Relaxed structures: Sb4S3Se3

Biaxial strain was applied to Sb4S3Se3 in the (001) plane. Positive strain is tensile. Indices refer to the conventional cell of the ordered crystal (P21/m). The atoms and the rest of the lattice relaxed, so that the only stress is the imposed one.

Sb4S3Se3 (P21/m), -1% biaxial strain in the (001) plane, relaxed in r2SCAN+D3(BJ) (VASP):
{"group": "P2_1/m", "cell": {"a": 11.24, "b": 3.871, "c": 11.865, "beta": 90.74}, "sites": [["S", "2e", 0.3181, 0.75, 0.7006], ["S", "2e", 0.3766, 0.25, 0.4547], ["S", "2e", 0.4501, 0.25, 0.1214], ["Sb", "2e", 0.0434, 0.25, 0.1478], ["Sb", "2e", 0.1789, 0.75, 0.5315], ["Sb", "2e", 0.337, 0.75, 0.0281], ["Sb", "2e", 0.4701, 0.25, 0.6439], ["Se", "2e", 0.0583, 0.25, 0.6319], ["Se", "2e", 0.1324, 0.25, 0.9461], ["Se", "2e", 0.2061, 0.75, 0.2157]]}

Sb4S3Se3 (P21/m), -1% biaxial strain in the (001) plane, relaxed in PBE+D3(BJ) (VASP):
{"group": "P2_1/m", "cell": {"a": 11.013, "b": 3.876, "c": 11.568, "beta": 90.6}, "sites": [["S", "2e", 0.314, 0.75, 0.7066], ["S", "2e", 0.373, 0.25, 0.4532], ["S", "2e", 0.4505, 0.25, 0.1233], ["Sb", "2e", 0.0437, 0.25, 0.1539], ["Sb", "2e", 0.1792, 0.75, 0.523], ["Sb", "2e", 0.3365, 0.75, 0.0202], ["Sb", "2e", 0.4689, 0.25, 0.6504], ["Se", "2e", 0.0559, 0.25, 0.6324], ["Se", "2e", 0.1358, 0.25, 0.9432], ["Se", "2e", 0.2098, 0.75, 0.2218]]}

Sb4S3Se3 (P21/m), -0.5% biaxial strain in the (001) plane, relaxed in r2SCAN+D3(BJ) (VASP):
{"group": "P2_1/m", "cell": {"a": 11.297, "b": 3.891, "c": 11.805, "beta": 90.76}, "sites": [["S", "2e", 0.3189, 0.75, 0.7007], ["S", "2e", 0.3774, 0.25, 0.4538], ["S", "2e", 0.4485, 0.25, 0.1207], ["Sb", "2e", 0.0437, 0.25, 0.1479], ["Sb", "2e", 0.1796, 0.75, 0.5316], ["Sb", "2e", 0.3365, 0.75, 0.0273], ["Sb", "2e", 0.4702, 0.25, 0.644], ["Se", "2e", 0.0597, 0.25, 0.6315], ["Se", "2e", 0.1315, 0.25, 0.9452], ["Se", "2e", 0.2057, 0.75, 0.2153]]}

Sb4S3Se3 (P21/m), -0.5% biaxial strain in the (001) plane, relaxed in PBE+D3(BJ) (VASP):
{"group": "P2_1/m", "cell": {"a": 11.068, "b": 3.896, "c": 11.51, "beta": 90.62}, "sites": [["S", "2e", 0.315, 0.75, 0.7067], ["S", "2e", 0.3737, 0.25, 0.4524], ["S", "2e", 0.4489, 0.25, 0.1225], ["Sb", "2e", 0.044, 0.25, 0.1539], ["Sb", "2e", 0.1797, 0.75, 0.5232], ["Sb", "2e", 0.3362, 0.75, 0.0193], ["Sb", "2e", 0.4691, 0.25, 0.6503], ["Se", "2e", 0.0571, 0.25, 0.6319], ["Se", "2e", 0.1351, 0.25, 0.9423], ["Se", "2e", 0.2093, 0.75, 0.2214]]}

Sb4S3Se3 (P21/m), +0.5% biaxial strain in the (001) plane, relaxed in r2SCAN+D3(BJ) (VASP):
{"group": "P2_1/m", "cell": {"a": 11.411, "b": 3.93, "c": 11.694, "beta": 90.78}, "sites": [["S", "2e", 0.3206, 0.75, 0.7008], ["S", "2e", 0.3792, 0.25, 0.452], ["S", "2e", 0.4454, 0.25, 0.1192], ["Sb", "2e", 0.0438, 0.25, 0.1482], ["Sb", "2e", 0.1813, 0.75, 0.5319], ["Sb", "2e", 0.3355, 0.75, 0.0261], ["Sb", "2e", 0.4704, 0.25, 0.6441], ["Se", "2e", 0.0627, 0.25, 0.6306], ["Se", "2e", 0.1295, 0.25, 0.9435], ["Se", "2e", 0.2046, 0.75, 0.2145]]}

Sb4S3Se3 (P21/m), +0.5% biaxial strain in the (001) plane, relaxed in PBE+D3(BJ) (VASP):
{"group": "P2_1/m", "cell": {"a": 11.18, "b": 3.935, "c": 11.404, "beta": 90.66}, "sites": [["S", "2e", 0.3169, 0.75, 0.7068], ["S", "2e", 0.375, 0.25, 0.4508], ["S", "2e", 0.4461, 0.25, 0.1208], ["Sb", "2e", 0.0445, 0.25, 0.1539], ["Sb", "2e", 0.1808, 0.75, 0.5238], ["Sb", "2e", 0.3356, 0.75, 0.0178], ["Sb", "2e", 0.4695, 0.25, 0.6503], ["Se", "2e", 0.0593, 0.25, 0.6308], ["Se", "2e", 0.1336, 0.25, 0.9408], ["Se", "2e", 0.2082, 0.75, 0.2204]]}

Sb4S3Se3 (P21/m), +1% biaxial strain in the (001) plane, relaxed in r2SCAN+D3(BJ) (VASP):
{"group": "P2_1/m", "cell": {"a": 11.468, "b": 3.949, "c": 11.642, "beta": 90.79}, "sites": [["S", "2e", 0.3214, 0.75, 0.7009], ["S", "2e", 0.38, 0.25, 0.4512], ["S", "2e", 0.4439, 0.25, 0.1185], ["Sb", "2e", 0.0439, 0.25, 0.1483], ["Sb", "2e", 0.1822, 0.75, 0.532], ["Sb", "2e", 0.335, 0.75, 0.0257], ["Sb", "2e", 0.4705, 0.25, 0.6442], ["Se", "2e", 0.0642, 0.25, 0.6301], ["Se", "2e", 0.1285, 0.25, 0.9426], ["Se", "2e", 0.2039, 0.75, 0.2141]]}

Sb4S3Se3 (P21/m), +1% biaxial strain in the (001) plane, relaxed in PBE+D3(BJ) (VASP):
{"group": "P2_1/m", "cell": {"a": 11.235, "b": 3.955, "c": 11.355, "beta": 90.69}, "sites": [["S", "2e", 0.318, 0.75, 0.7068], ["S", "2e", 0.3758, 0.25, 0.45], ["S", "2e", 0.4449, 0.25, 0.1199], ["Sb", "2e", 0.0447, 0.25, 0.154], ["Sb", "2e", 0.1815, 0.75, 0.5242], ["Sb", "2e", 0.3353, 0.75, 0.0172], ["Sb", "2e", 0.4698, 0.25, 0.6502], ["Se", "2e", 0.0605, 0.25, 0.6303], ["Se", "2e", 0.1328, 0.25, 0.94], ["Se", "2e", 0.2077, 0.75, 0.22]]}

Sb4S3Se3 (P21/m), +1% biaxial strain in the (001) plane, other dimensions held, relaxed in r2SCAN+D3(BJ) (VASP):
{"group": "P2_1/m", "cell": {"a": 11.468, "b": 3.949, "c": 11.747, "beta": 90.77}, "sites": [["S", "2e", 0.3216, 0.75, 0.6997], ["S", "2e", 0.3799, 0.25, 0.452], ["S", "2e", 0.4445, 0.25, 0.1187], ["Sb", "2e", 0.0436, 0.25, 0.1472], ["Sb", "2e", 0.1818, 0.75, 0.5329], ["Sb", "2e", 0.3352, 0.75, 0.0271], ["Sb", "2e", 0.4705, 0.25, 0.6431], ["Se", "2e", 0.0639, 0.25, 0.6303], ["Se", "2e", 0.1287, 0.25, 0.9435], ["Se", "2e", 0.2035, 0.75, 0.2133]]}

Sb4S3Se3 (P21/m), +1% biaxial strain in the (001) plane, other dimensions held, relaxed in PBE+D3(BJ) (VASP):
{"group": "P2_1/m", "cell": {"a": 11.235, "b": 3.955, "c": 11.456, "beta": 90.65}, "sites": [["S", "2e", 0.318, 0.75, 0.7057], ["S", "2e", 0.3756, 0.25, 0.4508], ["S", "2e", 0.4456, 0.25, 0.1201], ["Sb", "2e", 0.0442, 0.25, 0.1529], ["Sb", "2e", 0.1812, 0.75, 0.525], ["Sb", "2e", 0.3355, 0.75, 0.019], ["Sb", "2e", 0.4695, 0.25, 0.6491], ["Se", "2e", 0.0601, 0.25, 0.6304], ["Se", "2e", 0.133, 0.25, 0.941], ["Se", "2e", 0.207, 0.75, 0.2194]]}
